Relaxed structures: Zr2Ir2NiCuAl2

One point defect at a time was put into Zr2Ir2NiCuAl2: Ni-on-Al antisite; Ir-on-Al antisite. The perfect cell has 32 atoms. Its lattice was held, and the atoms relaxed.

Zr2Ir2NiCuAl2 (P-4m2), relaxed in PBEsol:
{"group": "P-4m2", "cell": {"a": 4.398, "c": 6.25}, "sites": [["Al", "2g", 0, 0.5, 0.7505], ["Cu", "1c", 0.5, 0.5, 0.5], ["Ir", "1b", 0.5, 0.5, 0], ["Ir", "1d", 0, 0, 0.5], ["Ni", "1a", 0, 0, 0], ["Zr", "2g", 0, 0.5, 0.2474]]}

A neutral Ni-on-Al antisite in Zr2Ir2NiCuAl2 (P-4m2), 32-atom cell, relaxed in r2SCAN:
32
Lattice="0 8.8379 0 -8.8379 0 0 4.4189 4.4189 6.281" pbc="T T T"
Ni -4.419 0.088 0.075
Ni -4.419 4.331 0.075
Ir -6.722 6.628 0.072
Ir -2.116 6.628 0.072
Zr 0 2.209 1.491
Zr -4.419 6.628 1.459
Zr -4.419 2.209 1.61
Al -6.622 4.418 1.567
Al -2.215 4.418 1.567
Zr 0 6.628 1.61
Al -6.622 8.839 1.567
Al -2.215 8.839 1.567
Cu -2.122 2.209 3.094
Cu 2.122 2.209 3.094
Ir 0 4.412 3.067
Ir 0 8.845 3.067
Ir -4.419 4.437 3.169
Cu -6.55 6.628 3.2
Cu -2.288 6.628 3.2
Ir -4.419 8.82 3.169
Zr -2.138 4.351 4.731
Zr 2.138 4.351 4.731
Al -4.419 6.628 4.701
Al 0 6.628 4.713
Zr -2.138 8.906 4.731
Zr 2.138 8.906 4.731
Al -4.419 11.047 4.716
Ni 0 11.047 4.778
Ni -4.419 4.436 6.186
Ir -2.179 6.628 6.249
Ir 2.179 6.628 6.249
Ni -4.419 8.821 6.186

A neutral Ni-on-Al antisite in Zr2Ir2NiCuAl2 (P-4m2), 32-atom cell, relaxed in PBEsol:
32
Lattice="0 8.7968 0 -8.7968 0 0 4.3984 4.3984 6.2495" pbc="T T T"
Ni -4.398 0.098 0.064
Ni -4.398 4.3 0.064
Ir -6.709 6.598 0.081
Ir -2.088 6.598 0.081
Zr -4.398 6.598 1.429
Zr 0 2.199 1.451
Zr -4.398 2.199 1.613
Al -6.592 4.397 1.56
Al -2.205 4.397 1.56
Zr 0 6.598 1.63
Al -6.592 8.798 1.56
Al -2.205 8.798 1.56
Cu -2.08 2.199 3.074
Cu 2.08 2.199 3.074
Ir 0 4.365 3.057
Ir 0 8.83 3.057
Ir -4.398 4.422 3.151
Cu -6.501 6.598 3.187
Cu -2.296 6.598 3.187
Ir -4.398 8.773 3.151
Zr -2.129 4.323 4.709
Zr 2.129 4.323 4.709
Al -4.398 6.598 4.68
Al 0 6.598 4.68
Zr -2.129 8.872 4.709
Zr 2.129 8.872 4.709
Al -4.398 10.996 4.687
Ni 0 10.996 4.788
Ni -4.398 4.395 6.155
Ir -2.158 6.598 6.209
Ir 2.158 6.598 6.209
Ni -4.398 8.8 6.155

A neutral Ir-on-Al antisite in Zr2Ir2NiCuAl2 (P-4m2), 32-atom cell, relaxed in r2SCAN:
32
Lattice="0 8.8379 0 -8.8379 0 0 4.4189 4.4189 6.281" pbc="T T T"
Ni -4.456 4.162 0.216
Ir -6.928 6.586 0.255
Zr 0.025 2.301 1.436
Zr -4.46 6.629 1.389
Zr -4.458 2.089 1.63
Al -6.602 4.408 1.591
Al -2.227 4.417 1.566
Al -6.674 8.838 1.598
Al -2.254 8.839 1.567
Zr -0.185 6.623 1.698
Ir -0.098 8.964 2.942
Cu -2.127 2.165 2.996
Ir -4.244 4.392 3.139
Cu -6.625 6.797 3.136
Cu 2.055 2.27 3.188
Ir 0.106 4.417 3.159
Ir -4.5 8.788 3.222
Cu -2.373 6.529 3.355
Zr 2.379 4.524 4.63
Al -0.02 6.62 4.746
Al -4.431 6.681 4.721
Al -4.408 11.035 4.71
Zr -2.038 4.205 4.826
Zr -2.138 8.944 4.803
Zr 1.975 8.96 4.761
Ir -0.111 10.924 4.874
Ni 0.353 4.454 6.106
Ir -2.175 6.57 6.243
Ni 4.207 8.928 6.194
Ir 2.286 11.248 6.198
Ni -4.325 4.424 6.256
Ir 2.172 6.701 6.256

A neutral Ir-on-Al antisite in Zr2Ir2NiCuAl2 (P-4m2), 32-atom cell, relaxed in PBEsol:
32
Lattice="0 8.7968 0 -8.7968 0 0 4.3984 4.3984 6.2495" pbc="T T T"
Ni -4.443 4.157 0.207
Ir -6.893 6.553 0.251
Zr 0.031 2.279 1.411
Zr -4.438 6.599 1.385
Zr -4.44 2.084 1.629
Al -6.575 4.382 1.586
Al -2.206 4.405 1.558
Al -6.63 8.805 1.583
Al -2.246 8.795 1.567
Zr -0.184 6.581 1.697
Ir -0.086 8.92 2.931
Cu -2.096 2.166 2.976
Ir -4.226 4.38 3.121
Ir 0.105 4.364 3.145
Cu -6.596 6.773 3.114
Cu 2.026 2.263 3.187
Ir -4.481 8.749 3.206
Cu -2.368 6.502 3.334
Zr 2.37 4.508 4.61
Al -4.415 6.648 4.699
Al -0.017 6.592 4.708
Zr 1.968 8.919 4.743
Al -4.389 10.987 4.681
Zr -2.035 4.186 4.802
Zr -2.131 8.906 4.772
Ir -0.115 10.872 4.857
Ni 0.338 4.435 6.083
Ir -2.156 6.543 6.198
Ir 2.152 6.671 6.231
Ni 4.199 8.889 6.159
Ir 2.274 11.195 6.169
Ni -4.307 13.175 6.239
